Crystal record: PbGe4STe4 (R3m)

PbGe4STe4 was built from SnGe4STe4 (R3m; itself made from SnGe4SeTe4 by substitution) by replacing Sn by Pb.

rVV10: plane-wave DFT, gave the structure
HSE06: hybrid DFT, at the rVV10 geometry
r2SCAN: meta-GGA DFT, at the rVV10 geometry

Computing times, on virtual CPUs of a shared Intel Xeon (Granite Rapids) server
Method | k-points | One run
rVV10 | 9×9×2 | 3.3 min on 2 CPUs
r2SCAN | 9×9×2 | 4.2 min on 1 CPU
HSE06 | 5×5×1 | 2.5 min on 4 CPUs
One run is the wall time to compute the 10-atom cell from scratch, at fixed geometry with those k-points, plus any analysis of its bands, orbitals and charges, which differs between methods.

The HSE06 k-mesh misses a band edge, which was reached by a step of 0.14 eV along the rVV10 bands. Spin-orbit coupling is left out of the properties listed below, though the crystal holds Pb and Te. The formation energy's elemental references include the S8 molecule. In rVV10, the valence edge lies off the points of symmetry and was only roughly located, which at times puts the hole mass 10% or more off. The geometry comes from the rVV10 functional, which tends to make lattice constants too large, by up to about 3%.

The crystal is trigonal (R3m). Its primitive cell in POSCAR format:
PbGe4STe4
1.0
-4.2703 0 0
-2.1352 -3.6982 0
2.1351 1.2327 18.4043
S Ge Pb Te
1 4 1 4
Direct
0.1008 0.1008 0.3024
0.8021 0.8021 0.4062
0.2024 0.2024 0.6072
0.6024 0.6024 0.8072
0.0023 0.0023 0.0069
0.4088 0.4088 0.2264
0.4961 0.4961 0.4883
0.8963 0.8963 0.6889
0.2963 0.2963 0.8888
0.696 0.696 0.088

Pb has 3 S at 2.84 Å.

Band gap (eV): rVV10 gives 0.71, HSE06 gives 1.09, r2SCAN gives 0.89
Formation energy (eV/atom): rVV10 gives −0.221
Volume per atom (Å³): rVV10 gives 29.06
Harmonic-mean electron mass (m_e): rVV10 gives 0.233, r2SCAN gives 0.244
Harmonic-mean hole mass (m_e): rVV10 gives 0.34, r2SCAN gives 0.28

In rVV10 the gap is indirect.